Crystal record: Ba3SrCu4O6 (P1)

Ba3SrCu4O6 was derived from Ba2Cu2O3 (C2/m) by replacing 25% of the Ba by Sr in an ordered pattern.

How was it computed?
Structure relaxed by HSE06 in the program VASP. Relaxed separately: r2SCAN (VASP) and the machine-learned potential MACE-MPA-0+D3(BJ).

Computing times, on virtual CPUs of a shared Intel Xeon server
Method | k-points | One run
HSE06 (VASP) | 2×2×2 | 5.5 min on 12 CPUs
r2SCAN (VASP) | 4×4×4 | 4.8 min on 16 CPUs
r2SCANh (VASP) | 2×2×2 | 3.7 min on 12 CPUs
MACE-MPA-0+D3(BJ) | n/a | under 1 s on 1 CPU
One run is the wall time to compute the 14-atom cell from scratch, at fixed geometry with those k-points, plus any analysis of its bands, orbitals and charges, which differs between methods. Semilocal runs correct the energies, forces and stresses of HSE06 (VASP) for a coarse k-mesh, and a single run's time leaves them out.

The HSE06 k-mesh is coarse, which can put its gap about 0.1 eV off.

Where are the atoms?
The crystal is triclinic (P1). Its primitive cell in fractional coordinates:
a, b, c = 6.923, 6.932, 6.883 Å; α, β, γ = 91.24°, 111.1°, 70.66°
O 0.9756 0.013 0.9885
O 0.5067 0.4744 0.9824
O 0.3931 0.2138 0.3537
O 0.8759 0.7125 0.3389
O 0.6171 0.8013 0.6674
O 0.1323 0.2841 0.6648
Cu 0.448 0.3464 0.1723
Cu 0.9264 0.8591 0.1651
Cu 0.5638 0.6436 0.8282
Cu 0.0575 0.1494 0.8262
Sr 0.5296 0.165 0.7335
Ba 0.0362 0.6669 0.7342
Ba 0.4656 0.8384 0.2755
Ba 0.972 0.3321 0.2691

What does the calculation predict?
Property | Method and value
Band gap (eV) | HSE06 gives 3.50, r2SCAN gives 2.13
Formation energy (eV/atom) | HSE06 gives −1.786, r2SCAN gives −1.869, MACE-MPA-0+D3(BJ) gives −1.763
Volume per atom (Å³) | HSE06 gives 20.64, r2SCAN gives 20.40, MACE-MPA-0+D3(BJ) gives 20.42
Bulk modulus (GPa) | MACE-MPA-0+D3(BJ) gives 48

In HSE06 the gap is indirect; the valence edge is mainly Cu d and O p. The force field rigid-ion Morse has no result, as it relaxes the crystal to another structure.

What is known of its stability?
At 0 K, MACE-MPA-0+D3(BJ) finds no imaginary vibration at the zone centre. Its HSE06 energy of mixing from Ba2Cu2O3 and Sr2Cu2O3 in the C2/m structure is +4 meV/atom.